Ni4Cu3In3 (P2/m)

The starting structure is that of Ni2In3 (P-3m1), with half of the In replaced by Cu in one ordered arrangement.

How was it computed?
Our DFT code relaxed the cell in r2SCAN, with our DFT code's soft PAW datasets, plane waves to 500 eV, Gaussian smearing of 0.1 eV. That geometry also served for the hybrid HSE06 (VASP). A copy was also relaxed with PBEsol (our DFT code).

Computing times, on virtual CPUs of a shared AMD EPYC server
Method | k-points | One run
r2SCAN (our DFT code) | 6×8×4 | 83 s on 1 CPU
PBEsol (our DFT code) | 6×8×4 | 55 s on 1 CPU
r2SCAN (our DFT code, second run) | 6×8×4 | 71 s on 1 CPU
MS1 (VASP) | 6×8×4 | not given
HISS (our DFT code) | 6×8×4 | 64 s on 6 CPUs
HSE06 (VASP) | 6×8×4 | not given
One run is the wall time to compute the 10-atom cell from scratch, at fixed geometry with those k-points, plus any analysis of its bands, orbitals and charges, which differs between methods. HSE06 (VASP) takes its exact exchange from every second k-point along each axis.

The properties listed below are for a state with no moment on Ni. HSE06 tends to make a metal's bands too wide and its moments too large, so a GGA is often nearer to measurement. The density of states is a broadened average over interpolated bands, and can be 20% or more from the value at the Fermi level itself.

Where are the atoms?
Monoclinic, P2/m (No. 10), with a = 5.059 Å, b = 4.014 Å, c = 7.428 Å, β = 96.1°
Ni 2n (0.145, 1/2, 0.820), 2m (0.122, 0, 0.343)
Cu 2n (0.341, 1/2, 0.151), 1f (0, 1/2, 1/2)
In 2m (0.617, 0, 0.324), 1a (0, 0, 0)

What is known of its stability?
At 0 K, PBEsol finds no imaginary vibration at the zone centre. In r2SCAN it is unstable against its elements.

What does the calculation predict?
Formation energy (eV/atom): r2SCAN gives 0.054, PBEsol gives 0.052
Volume per atom (Å³): r2SCAN gives 15.00, PBEsol gives 14.79
Bulk modulus (GPa): r2SCAN gives 124, PBEsol gives 128
Density of states at E_F (states/eV per atom): r2SCAN gives 0.55, HSE06 gives 0.34, PBEsol gives 0.56
Shear modulus (GPa): r2SCAN gives 34, PBEsol gives 34
Debye temperature from elasticity (K): r2SCAN gives 271, PBEsol gives 273

It has no band gap in r2SCAN. It has none in HISS or HSE06 either. Local-orbital BLYP in the program SIESTA disagrees on the volume per atom, giving 16.23 Å³. The hybrid HSE06 in our DFT code has no result, as its relaxation didn't settle in 14 steps.